Relaxed structures from a DFT study of Sn on Ge's site in Ge (Fd-3m); neutral

They can include metastable forms, forms that only their symmetry keeps from distorting, and reference structures, such as a clean host or a free molecule. Many lattices were held, and may come from another functional.

A supercell with the defect (63 Ge and 1 Sn atoms), relaxed in r2SCAN:
64
Lattice="0 0 11.3609 0 -11.3609 0 11.3609 0 0" pbc="T T T"
Sn 0.71 -10.651 0.709
Ge 6.39 -10.651 0.709
Ge 3.573 -7.789 0.706
Ge 9.209 -7.789 0.711
Ge 0.71 -4.971 0.709
Ge 6.391 -4.972 0.71
Ge 3.573 -2.153 0.712
Ge 9.208 -2.153 0.706
Ge 4.97 -9.231 2.13
Ge 2.129 -6.39 2.129
Ge 7.799 -6.378 2.131
Ge 4.982 -3.561 2.132
Ge 10.651 -3.55 2.129
Ge 7.809 -0.708 2.129
Ge 10.576 -9.157 2.204
Ge 2.203 -0.782 2.203
Ge 6.39 -7.811 3.55
Ge 3.551 -4.972 3.55
Ge 9.231 -4.97 3.55
Ge 3.574 -10.655 3.572
Ge 9.208 -10.649 3.572
Ge 0.708 -7.789 3.572
Ge 0.714 -2.153 3.571
Ge 6.393 -2.131 3.55
Ge 2.129 -9.231 4.971
Ge 7.798 -9.23 4.983
Ge 4.969 -6.39 4.97
Ge 10.65 -6.378 4.983
Ge 2.13 -3.561 4.982
Ge 7.811 -3.549 4.971
Ge 4.982 -0.711 4.983
Ge 10.651 -0.709 4.97
Ge 0.71 -10.652 6.389
Ge 6.391 -10.651 6.39
Ge 3.551 -7.811 6.389
Ge 9.23 -7.811 6.391
Ge 0.71 -4.971 6.39
Ge 6.391 -4.971 6.39
Ge 3.551 -2.131 6.391
Ge 9.231 -2.131 6.389
Ge 4.982 -9.229 7.799
Ge 10.651 -9.231 7.81
Ge 2.13 -6.378 7.799
Ge 7.811 -6.39 7.811
Ge 10.65 -3.561 7.8
Ge 4.969 -3.549 7.811
Ge 2.129 -0.709 7.81
Ge 7.798 -0.71 7.799
Ge 9.208 -10.654 9.208
Ge 3.573 -10.649 9.207
Ge 0.713 -7.79 9.207
Ge 6.392 -7.81 9.23
Ge 3.551 -4.97 9.23
Ge 9.231 -4.972 9.23
Ge 0.708 -2.152 9.208
Ge 6.39 -2.131 9.23
Ge 2.202 -9.157 10.578
Ge 10.576 -0.782 10.578
Ge 7.809 -9.231 10.652
Ge 4.981 -6.378 10.651
Ge 10.651 -6.39 10.651
Ge 7.797 -3.562 10.651
Ge 2.129 -3.55 10.652
Ge 4.97 -0.709 10.652

A supercell with the defect (215 Ge and 1 Sn atoms), relaxed in r2SCAN:
216
Lattice="0 0 17.0413 0 -17.0413 0 17.0413 0 0" pbc="T T T"
Sn 0.709 -16.331 0.71
Ge 6.394 -16.332 0.709
Ge 12.068 -16.332 0.709
Ge 3.578 -13.465 0.705
Ge 9.231 -13.491 0.709
Ge 14.884 -13.465 0.712
Ge 0.711 -10.649 0.709
Ge 6.404 -10.639 0.71
Ge 12.059 -10.64 0.709
Ge 3.552 -7.811 0.709
Ge 9.231 -7.811 0.71
Ge 14.911 -7.812 0.709
Ge 0.71 -4.975 0.709
Ge 6.402 -4.983 0.709
Ge 12.059 -4.984 0.709
Ge 3.576 -2.157 0.712
Ge 14.885 -2.158 0.705
Ge 9.231 -2.132 0.709
Ge 4.971 -14.912 2.13
Ge 10.649 -14.909 2.132
Ge 2.128 -12.069 2.129
Ge 7.811 -12.069 2.132
Ge 13.471 -12.051 2.133
Ge 4.971 -9.229 2.131
Ge 10.645 -9.224 2.132
Ge 16.33 -9.229 2.131
Ge 2.131 -6.391 2.132
Ge 7.815 -6.395 2.132
Ge 13.489 -6.391 2.131
Ge 4.989 -3.568 2.132
Ge 10.649 -3.551 2.131
Ge 16.332 -3.551 2.129
Ge 7.811 -0.71 2.132
Ge 13.488 -0.708 2.129
Ge 16.252 -14.833 2.208
Ge 2.205 -0.785 2.207
Ge 6.391 -13.492 3.55
Ge 3.551 -10.651 3.549
Ge 14.912 -4.971 3.549
Ge 12.071 -2.131 3.549
Ge 3.578 -16.336 3.577
Ge 9.231 -16.332 3.55
Ge 14.884 -16.328 3.576
Ge 0.707 -13.465 3.576
Ge 12.068 -13.489 3.552
Ge 9.231 -10.65 3.551
Ge 14.91 -10.648 3.552
Ge 0.711 -7.811 3.55
Ge 6.392 -7.812 3.551
Ge 12.071 -7.811 3.551
Ge 3.553 -4.974 3.552
Ge 9.232 -4.972 3.551
Ge 0.714 -2.158 3.576
Ge 6.395 -2.133 3.552
Ge 2.128 -14.912 4.972
Ge 7.811 -14.91 4.972
Ge 13.471 -14.909 4.991
Ge 4.97 -12.07 4.971
Ge 10.649 -12.068 4.973
Ge 16.329 -12.051 4.991
Ge 2.13 -9.229 4.972
Ge 7.81 -9.23 4.972
Ge 13.489 -9.228 4.973
Ge 4.971 -6.391 4.973
Ge 10.651 -6.39 4.972
Ge 16.33 -6.391 4.972
Ge 2.131 -3.569 4.991
Ge 7.812 -3.551 4.973
Ge 13.491 -3.549 4.971
Ge 4.99 -0.711 4.991
Ge 10.649 -0.71 4.972
Ge 16.332 -0.708 4.972
Ge 0.711 -16.332 6.392
Ge 6.404 -16.331 6.402
Ge 12.059 -16.332 6.401
Ge 3.551 -13.492 6.39
Ge 9.231 -13.49 6.391
Ge 14.91 -13.49 6.393
Ge 6.391 -10.651 6.39
Ge 12.071 -10.651 6.39
Ge 0.711 -10.64 6.402
Ge 3.552 -7.812 6.391
Ge 9.232 -7.811 6.39
Ge 14.911 -7.811 6.391
Ge 0.71 -4.983 6.401
Ge 6.392 -4.972 6.39
Ge 12.072 -4.971 6.39
Ge 3.553 -2.133 6.394
Ge 9.232 -2.132 6.391
Ge 14.912 -2.131 6.39
Ge 4.971 -14.91 7.812
Ge 10.645 -14.909 7.817
Ge 16.33 -14.91 7.812
Ge 2.13 -12.069 7.812
Ge 7.81 -12.069 7.811
Ge 13.489 -12.069 7.813
Ge 4.971 -9.23 7.811
Ge 10.65 -9.23 7.812
Ge 16.329 -9.224 7.817
Ge 2.131 -6.395 7.817
Ge 7.81 -6.39 7.811
Ge 13.49 -6.39 7.811
Ge 4.972 -3.551 7.813
Ge 10.651 -3.551 7.811
Ge 16.33 -3.551 7.812
Ge 2.131 -0.71 7.812
Ge 7.816 -0.711 7.818
Ge 13.489 -0.71 7.812
Ge 3.552 -16.332 9.23
Ge 9.231 -16.331 9.231
Ge 14.911 -16.332 9.23
Ge 0.711 -13.491 9.23
Ge 6.392 -13.49 9.23
Ge 12.071 -13.49 9.231
Ge 3.552 -10.65 9.23
Ge 9.232 -10.651 9.23
Ge 14.911 -10.651 9.231
Ge 0.71 -7.811 9.23
Ge 6.392 -7.811 9.23
Ge 12.072 -7.811 9.23
Ge 3.552 -4.972 9.231
Ge 9.232 -4.971 9.23
Ge 14.911 -4.972 9.229
Ge 0.711 -2.132 9.23
Ge 6.392 -2.132 9.231
Ge 12.071 -2.132 9.229
Ge 7.815 -14.909 10.646
Ge 4.971 -12.069 10.65
Ge 2.131 -9.224 10.646
Ge 16.329 -6.395 10.646
Ge 13.489 -3.551 10.65
Ge 10.644 -0.712 10.646
Ge 16.329 -0.711 10.65
Ge 2.131 -14.909 10.65
Ge 13.489 -14.91 10.65
Ge 10.65 -12.07 10.652
Ge 16.33 -12.069 10.65
Ge 7.81 -9.23 10.651
Ge 13.49 -9.23 10.652
Ge 4.971 -6.39 10.652
Ge 10.65 -6.39 10.651
Ge 2.13 -3.551 10.651
Ge 7.81 -3.551 10.652
Ge 4.97 -0.71 10.65
Ge 0.711 -16.332 12.066
Ge 6.402 -16.333 12.058
Ge 12.059 -16.332 12.057
Ge 3.553 -13.49 12.067
Ge 9.232 -13.49 12.07
Ge 14.912 -13.492 12.07
Ge 6.392 -10.651 12.07
Ge 12.072 -10.652 12.07
Ge 0.71 -10.64 12.058
Ge 3.552 -7.81 12.069
Ge 9.232 -7.811 12.07
Ge 14.911 -7.812 12.07
Ge 0.711 -4.983 12.058
Ge 6.391 -4.971 12.07
Ge 12.071 -4.972 12.07
Ge 3.551 -2.131 12.07
Ge 9.23 -2.132 12.07
Ge 14.91 -2.133 12.067
Ge 4.989 -14.91 13.473
Ge 10.649 -14.91 13.49
Ge 16.332 -14.912 13.49
Ge 2.131 -12.051 13.472
Ge 7.812 -12.069 13.49
Ge 13.491 -12.07 13.492
Ge 4.972 -9.228 13.49
Ge 10.651 -9.23 13.491
Ge 16.33 -9.229 13.491
Ge 2.13 -6.391 13.49
Ge 7.81 -6.39 13.491
Ge 13.489 -6.392 13.49
Ge 10.648 -3.552 13.49
Ge 16.33 -3.569 13.472
Ge 4.97 -3.549 13.492
Ge 2.128 -0.708 13.49
Ge 7.81 -0.71 13.49
Ge 13.47 -0.711 13.471
Ge 3.576 -16.329 14.884
Ge 9.231 -16.332 14.909
Ge 14.884 -16.335 14.883
Ge 0.714 -13.466 14.883
Ge 6.395 -13.49 14.908
Ge 12.071 -13.492 14.91
Ge 9.232 -10.65 14.909
Ge 14.912 -10.651 14.911
Ge 3.554 -10.648 14.908
Ge 0.711 -7.811 14.909
Ge 6.392 -7.81 14.909
Ge 12.071 -7.812 14.909
Ge 3.551 -4.971 14.91
Ge 9.23 -4.972 14.909
Ge 14.91 -4.974 14.908
Ge 0.708 -2.156 14.885
Ge 6.391 -2.131 14.911
Ge 12.068 -2.133 14.908
Ge 7.811 -14.91 16.331
Ge 13.488 -14.912 16.333
Ge 2.205 -14.834 16.256
Ge 10.649 -12.069 16.331
Ge 16.332 -12.07 16.333
Ge 4.99 -12.05 16.331
Ge 2.131 -9.229 16.331
Ge 7.816 -9.224 16.33
Ge 13.489 -9.229 16.332
Ge 4.97 -6.391 16.331
Ge 10.644 -6.396 16.33
Ge 16.329 -6.391 16.331
Ge 2.128 -3.551 16.333
Ge 7.81 -3.551 16.331
Ge 13.47 -3.57 16.33
Ge 16.253 -0.785 16.256
Ge 4.971 -0.708 16.333
Ge 10.649 -0.711 16.331

A supercell with the defect (63 Ge and 1 Sn atoms), relaxed in HSE06 with r2SCAN's correction to the forces for the k-mesh:
64
Lattice="0 0 11.3504 0 -11.3504 0 11.3504 0 0" pbc="T T T"
Sn 0.71 -10.642 0.708
Ge 6.385 -10.642 0.708
Ge 3.57 -7.782 0.705
Ge 9.2 -7.782 0.711
Ge 0.71 -4.967 0.708
Ge 6.385 -4.966 0.709
Ge 3.57 -2.151 0.711
Ge 9.201 -2.151 0.706
Ge 4.965 -9.222 2.128
Ge 2.126 -6.384 2.128
Ge 7.791 -6.372 2.13
Ge 4.976 -3.558 2.13
Ge 10.641 -3.547 2.128
Ge 7.802 -0.708 2.128
Ge 10.567 -9.15 2.201
Ge 2.2 -0.781 2.201
Ge 6.384 -7.804 3.546
Ge 3.548 -4.968 3.546
Ge 9.223 -4.965 3.546
Ge 6.386 -2.129 3.547
Ge 3.57 -10.644 3.568
Ge 9.2 -10.64 3.568
Ge 0.708 -7.783 3.568
Ge 0.713 -2.151 3.567
Ge 2.126 -9.222 4.967
Ge 7.791 -9.22 4.978
Ge 4.964 -6.384 4.966
Ge 10.64 -6.372 4.978
Ge 2.128 -3.557 4.978
Ge 7.803 -3.546 4.966
Ge 4.977 -0.709 4.979
Ge 10.641 -0.708 4.966
Ge 0.71 -10.642 6.383
Ge 6.386 -10.641 6.384
Ge 3.548 -7.804 6.383
Ge 9.223 -7.804 6.385
Ge 0.711 -4.966 6.384
Ge 6.385 -4.967 6.384
Ge 3.548 -2.129 6.385
Ge 9.223 -2.129 6.382
Ge 4.976 -9.22 7.793
Ge 10.641 -9.222 7.803
Ge 2.128 -6.372 7.793
Ge 7.803 -6.384 7.804
Ge 10.639 -3.558 7.792
Ge 4.965 -3.546 7.805
Ge 2.126 -0.708 7.804
Ge 7.791 -0.709 7.792
Ge 3.569 -10.639 9.199
Ge 9.201 -10.644 9.199
Ge 0.712 -7.782 9.199
Ge 6.387 -7.804 9.221
Ge 3.548 -4.965 9.221
Ge 9.223 -4.968 9.221
Ge 0.708 -2.151 9.199
Ge 6.384 -2.129 9.221
Ge 7.802 -9.223 10.642
Ge 2.199 -9.149 10.569
Ge 4.977 -6.372 10.641
Ge 10.641 -6.384 10.642
Ge 7.791 -3.558 10.641
Ge 2.126 -3.547 10.643
Ge 10.568 -0.781 10.569
Ge 4.965 -0.708 10.642

A supercell with the defect (63 Ge and 1 Sn atoms), relaxed in PBEsol with r2SCAN's correction to the forces for the k-mesh:
64
Lattice="0 0 11.4023 0 -11.4023 0 11.4023 0 0" pbc="T T T"
Sn 0.714 -10.69 0.711
Ge 6.414 -10.691 0.712
Ge 3.586 -7.817 0.71
Ge 9.243 -7.819 0.714
Ge 0.713 -4.99 0.712
Ge 6.415 -4.989 0.712
Ge 3.585 -2.161 0.713
Ge 9.243 -2.161 0.709
Ge 4.988 -9.264 2.138
Ge 2.136 -6.413 2.138
Ge 7.827 -6.401 2.139
Ge 4.998 -3.573 2.139
Ge 10.689 -3.563 2.137
Ge 7.838 -0.712 2.137
Ge 10.618 -9.193 2.209
Ge 2.208 -0.782 2.21
Ge 3.586 -10.692 3.585
Ge 9.243 -10.689 3.583
Ge 0.711 -7.818 3.584
Ge 6.414 -7.839 3.563
Ge 3.564 -4.99 3.563
Ge 9.265 -4.988 3.563
Ge 0.715 -2.161 3.583
Ge 6.415 -2.139 3.562
Ge 2.136 -9.264 4.99
Ge 7.827 -9.262 5
Ge 4.987 -6.413 4.989
Ge 10.689 -6.401 5.001
Ge 2.138 -3.573 5.001
Ge 7.838 -3.562 4.988
Ge 5 -0.712 5.001
Ge 10.689 -0.711 4.989
Ge 0.714 -10.691 6.412
Ge 6.415 -10.689 6.413
Ge 3.564 -7.839 6.412
Ge 9.265 -7.839 6.414
Ge 0.714 -4.989 6.413
Ge 6.415 -4.989 6.413
Ge 3.564 -2.138 6.414
Ge 9.265 -2.139 6.411
Ge 4.998 -9.263 7.829
Ge 10.689 -9.265 7.839
Ge 2.137 -6.401 7.829
Ge 7.839 -6.414 7.84
Ge 4.987 -3.562 7.84
Ge 10.687 -3.574 7.828
Ge 2.135 -0.711 7.839
Ge 7.826 -0.713 7.828
Ge 3.585 -10.689 9.241
Ge 9.243 -10.693 9.241
Ge 0.715 -7.819 9.241
Ge 0.711 -2.161 9.241
Ge 6.415 -7.84 9.263
Ge 3.564 -4.988 9.263
Ge 9.265 -4.991 9.263
Ge 6.413 -2.139 9.263
Ge 2.208 -9.192 10.619
Ge 10.618 -0.783 10.619
Ge 7.838 -9.265 10.691
Ge 5 -6.4 10.69
Ge 10.689 -6.413 10.691
Ge 2.135 -3.563 10.691
Ge 7.826 -3.574 10.689
Ge 4.987 -0.711 10.691
